Relaxed structures: MnCo3Ga4

A uniaxial stress strained MnCo3Ga4 along [001]. Positive strain is tensile. The atoms and the rest of the lattice relaxed, so that the only stress is the imposed one.

MnCo3Ga4 (P4/mmm), spin-polarized, relaxed in r2SCAN (our DFT code) (doubtful):
{"group": "P4/mmm", "cell": {"a": 2.851, "c": 12.016}, "sites": [["Co", "1b", 0, 0, 0.5], ["Co", "2g", 0, 0, 0.2628], ["Ga", "2h", 0.5, 0.5, 0.1441], ["Ga", "2h", 0.5, 0.5, 0.3811], ["Mn", "1a", 0, 0, 0]]}

MnCo3Ga4 (P4/mmm), spin-polarized, relaxed in optB86b-vdW (VASP):
{"group": "P4/mmm", "cell": {"a": 2.802, "c": 12.217}, "sites": [["Co", "1b", 0, 0, 0.5], ["Co", "2g", 0, 0, 0.2593], ["Ga", "2h", 0.5, 0.5, 0.1367], ["Ga", "2h", 0.5, 0.5, 0.379], ["Mn", "1a", 0, 0, 0]]}

MnCo3Ga4 (P4/mmm), spin-polarized, relaxed in HSE06 (our DFT code) (doubtful):
{"group": "P4/mmm", "cell": {"a": 2.902, "c": 12.458}, "sites": [["Co", "1b", 0, 0, 0.5], ["Co", "2g", 0, 0, 0.2669], ["Ga", "2h", 0.5, 0.5, 0.1549], ["Ga", "2h", 0.5, 0.5, 0.3878], ["Mn", "1a", 0, 0, 0]]}

MnCo3Ga4 (P4/mmm), spin-polarized, relaxed in HISS (our DFT code) (doubtful):
{"group": "P4/mmm", "cell": {"a": 2.961, "c": 12.652}, "sites": [["Co", "1b", 0, 0, 0.5], ["Co", "2g", 0, 0, 0.262], ["Ga", "2h", 0.5, 0.5, 0.1507], ["Ga", "2h", 0.5, 0.5, 0.3777], ["Mn", "1a", 0, 0, 0]]}

MnCo3Ga4 (P4/mmm), +1% uniaxial strain along [001], spin-polarized, relaxed in r2SCAN (our DFT code):
{"group": "P4/mmm", "cell": {"a": 2.866, "c": 11.81}, "sites": [["Co", "1b", 0, 0, 0.5], ["Co", "2g", 0, 0, 0.2608], ["Ga", "2h", 0.5, 0.5, 0.143], ["Ga", "2h", 0.5, 0.5, 0.3807], ["Mn", "1a", 0, 0, 0]]}

MnCo3Ga4 (P4/mmm), +1% uniaxial strain along [001], spin-polarized, relaxed in PBEsol (our DFT code):
{"group": "P4/mmm", "cell": {"a": 2.776, "c": 12.244}, "sites": [["Co", "1b", 0, 0, 0.5], ["Co", "2g", 0, 0, 0.2594], ["Ga", "2h", 0.5, 0.5, 0.1368], ["Ga", "2h", 0.5, 0.5, 0.3791], ["Mn", "1a", 0, 0, 0]]}

MnCo3Ga4 (P4/mmm), +1% uniaxial strain along [001], spin-polarized, relaxed in HSE06 (our DFT code) (doubtful):
{"group": "P4/mmm", "cell": {"a": 2.916, "c": 12.267}, "sites": [["Co", "1b", 0, 0, 0.5], ["Co", "2g", 0, 0, 0.2657], ["Ga", "2h", 0.5, 0.5, 0.1542], ["Ga", "2h", 0.5, 0.5, 0.3871], ["Mn", "1a", 0, 0, 0]]}

MnCo3Ga4 (P4/mmm), +1% uniaxial strain along [001], spin-polarized, relaxed in HISS (our DFT code) (doubtful):
{"group": "P4/mmm", "cell": {"a": 2.987, "c": 11.992}, "sites": [["Co", "1b", 0, 0, 0.5], ["Co", "2g", 0, 0, 0.261], ["Ga", "2h", 0.5, 0.5, 0.1524], ["Ga", "2h", 0.5, 0.5, 0.3751], ["Mn", "1a", 0, 0, 0]]}

MnCo3Ga4 (P4/mmm), +2% uniaxial strain along [001], spin-polarized, relaxed in r2SCAN (our DFT code):
{"group": "P4/mmm", "cell": {"a": 2.854, "c": 11.927}, "sites": [["Co", "1b", 0, 0, 0.5], ["Co", "2g", 0, 0, 0.2613], ["Ga", "2h", 0.5, 0.5, 0.1434], ["Ga", "2h", 0.5, 0.5, 0.3808], ["Mn", "1a", 0, 0, 0]]}

MnCo3Ga4 (P4/mmm), +2% uniaxial strain along [001], spin-polarized, relaxed in PBEsol (our DFT code):
{"group": "P4/mmm", "cell": {"a": 2.766, "c": 12.366}, "sites": [["Co", "1b", 0, 0, 0.5], ["Co", "2g", 0, 0, 0.2596], ["Ga", "2h", 0.5, 0.5, 0.1371], ["Ga", "2h", 0.5, 0.5, 0.3793], ["Mn", "1a", 0, 0, 0]]}

MnCo3Ga4 (P4/mmm), +2% uniaxial strain along [001], spin-polarized, relaxed in HSE06 (our DFT code) (doubtful):
{"group": "P4/mmm", "cell": {"a": 2.907, "c": 12.389}, "sites": [["Co", "1b", 0, 0, 0.5], ["Co", "2g", 0, 0, 0.2665], ["Ga", "2h", 0.5, 0.5, 0.1547], ["Ga", "2h", 0.5, 0.5, 0.3875], ["Mn", "1a", 0, 0, 0]]}

MnCo3Ga4 (P4/mmm), +2% uniaxial strain along [001], spin-polarized, relaxed in HISS (our DFT code) (doubtful):
{"group": "P4/mmm", "cell": {"a": 2.961, "c": 12.111}, "sites": [["Co", "1b", 0, 0, 0.5], ["Co", "2g", 0, 0, 0.2612], ["Ga", "2h", 0.5, 0.5, 0.1535], ["Ga", "2h", 0.5, 0.5, 0.3738], ["Mn", "1a", 0, 0, 0]]}

MnCo3Ga4 (P4/mmm), +3% uniaxial strain along [001], spin-polarized, relaxed in r2SCAN (our DFT code):
{"group": "P4/mmm", "cell": {"a": 2.842, "c": 12.044}, "sites": [["Co", "1b", 0, 0, 0.5], ["Co", "2g", 0, 0, 0.2618], ["Ga", "2h", 0.5, 0.5, 0.1438], ["Ga", "2h", 0.5, 0.5, 0.381], ["Mn", "1a", 0, 0, 0]]}

MnCo3Ga4 (P4/mmm), +3% uniaxial strain along [001], spin-polarized, relaxed in PBEsol (our DFT code):
{"group": "P4/mmm", "cell": {"a": 2.756, "c": 12.487}, "sites": [["Co", "1b", 0, 0, 0.5], ["Co", "2g", 0, 0, 0.2598], ["Ga", "2h", 0.5, 0.5, 0.1374], ["Ga", "2h", 0.5, 0.5, 0.3794], ["Mn", "1a", 0, 0, 0]]}

MnCo3Ga4 (P4/mmm), +3% uniaxial strain along [001], spin-polarized, relaxed in optB86b-vdW (VASP):
{"group": "P4/mmm", "cell": {"a": 2.771, "c": 12.58}, "sites": [["Co", "1b", 0, 0, 0.5], ["Co", "2g", 0, 0, 0.26], ["Ga", "2h", 0.5, 0.5, 0.1376], ["Ga", "2h", 0.5, 0.5, 0.3795], ["Mn", "1a", 0, 0, 0]]}

MnCo3Ga4 (P4/mmm), +3% uniaxial strain along [001], spin-polarized, relaxed in HSE06 (our DFT code) (doubtful):
{"group": "P4/mmm", "cell": {"a": 2.899, "c": 12.51}, "sites": [["Co", "1b", 0, 0, 0.5], ["Co", "2g", 0, 0, 0.2672], ["Ga", "2h", 0.5, 0.5, 0.1551], ["Ga", "2h", 0.5, 0.5, 0.388], ["Mn", "1a", 0, 0, 0]]}

MnCo3Ga4 (P4/mmm), +3% uniaxial strain along [001], spin-polarized, relaxed in HISS (our DFT code) (doubtful):
{"group": "P4/mmm", "cell": {"a": 2.986, "c": 12.229}, "sites": [["Co", "1b", 0, 0, 0.5], ["Co", "2g", 0, 0, 0.2605], ["Ga", "2h", 0.5, 0.5, 0.1506], ["Ga", "2h", 0.5, 0.5, 0.3769], ["Mn", "1a", 0, 0, 0]]}

MnCo3Ga4 (P4/mmm), +3% uniaxial strain along [001], other dimensions held, spin-polarized, relaxed in r2SCAN (our DFT code):
{"group": "P4/mmm", "cell": {"a": 2.887, "c": 12.044}, "sites": [["Co", "1b", 0, 0, 0.5], ["Co", "2g", 0, 0, 0.2624], ["Ga", "2h", 0.5, 0.5, 0.1458], ["Ga", "2h", 0.5, 0.5, 0.3815], ["Mn", "1a", 0, 0, 0]]}

MnCo3Ga4 (P4/mmm), +3% uniaxial strain along [001], other dimensions held, spin-polarized, relaxed in PBEsol (our DFT code):
{"group": "P4/mmm", "cell": {"a": 2.787, "c": 12.487}, "sites": [["Co", "1b", 0, 0, 0.5], ["Co", "2g", 0, 0, 0.2606], ["Ga", "2h", 0.5, 0.5, 0.1382], ["Ga", "2h", 0.5, 0.5, 0.3797], ["Mn", "1a", 0, 0, 0]]}

MnCo3Ga4 (P4/mmm), +3% uniaxial strain along [001], other dimensions held, spin-polarized, relaxed in HSE06 (our DFT code) (doubtful):
{"group": "P4/mmm", "cell": {"a": 2.92, "c": 12.51}, "sites": [["Co", "1b", 0, 0, 0.5], ["Co", "2g", 0, 0, 0.2673], ["Ga", "2h", 0.5, 0.5, 0.1553], ["Ga", "2h", 0.5, 0.5, 0.3886], ["Mn", "1a", 0, 0, 0]]}

MnCo3Ga4 (P4/mmm), +3% uniaxial strain along [001], other dimensions held, spin-polarized, relaxed in HISS (our DFT code) (doubtful):
{"group": "P4/mmm", "cell": {"a": 2.998, "c": 12.229}, "sites": [["Co", "1b", 0, 0, 0.5], ["Co", "2g", 0, 0, 0.2607], ["Ga", "2h", 0.5, 0.5, 0.1506], ["Ga", "2h", 0.5, 0.5, 0.3772], ["Mn", "1a", 0, 0, 0]]}
